Computed properties of AgGa5Te8 (P-42m)

AgGa5Te8 was built from CuGa5Te8 (P-42m) by replacing Cu by Ag.

Method
The geometry is from r2SCAN (our DFT code, 500 eV cutoff) under symmetry constraints. Single-point runs followed with the hybrid HSE06 (VASP).

Computing times, on virtual CPUs of a shared AMD EPYC server
Method | k-points | One run
r2SCAN (our DFT code) | 5×5×2 | 1.7 min on 1 CPU
r2SCAN+rVV10 (our DFT code) | 5×5×2 | 53 s on 2 CPUs
ωB97X (VASP) | 3×3×1 | not given
HSE06 (VASP) | 3×3×1 | not given
One run is the wall time to compute the 14-atom cell from scratch, at fixed geometry with those k-points, plus any analysis of its bands, orbitals and charges, which differs between methods.

Spin-orbit coupling is left out of the properties listed below, though the crystal holds Te. For the thermal conductivity, force constants were fitted to randomly displaced supercells, with k-meshes of their own, for the phonons' Boltzmann equation with three-phonon, four-phonon and isotope scattering. The crystal is perfect, ordered and at its 0 K volume, and conduction and scattering by electrons are left out. With r2SCAN or PBEsol, half of about 90 measured crystals came within a fifth and nine in ten within a factor of 2, not counting the softest and most anharmonic, for which no value is given. A learned potential lacks long-range dipole forces, and is typically 10 to 25% from DFT.

Properties
Band gap (eV): r2SCAN gives 0.57, HSE06 gives 0.99
Formation energy (eV/atom): r2SCAN gives −0.379
Volume per atom (Å³): r2SCAN gives 31.48
Mean lattice thermal conductivity at 300 K (W/(m K)): r2SCAN gives 2.84

In r2SCAN the gap is indirect; the valence edge is mainly Te p; the conduction edge is mainly Ga s and Te p. ωB97X typically makes a semiconductor's gap 4.2 eV too wide. The hybrid ωB97X in the program VASP disagrees on the band gap, giving 5.10 eV. Local-orbital LDA in the program GPAW disagrees on the band gap, giving 0.08 eV.

Stability
At 0 K, r2SCAN finds no imaginary vibration at the zone centre.

Structure
{"space_group": "P-42m (No. 111)", "abc_angstrom": [5.959, 5.959, 12.411], "angles": [90, 90, 90], "sites": [["Ag", "1a", 0, 0, 0], ["Ga", "1b", 0.5, 0.5, 0.5], ["Ga", "4m", 0, 0.5, 0.2524], ["Te", "4n", 0.2324, 0.2324, 0.3874], ["Te", "4n", 0.2687, 0.7313, 0.1286]]}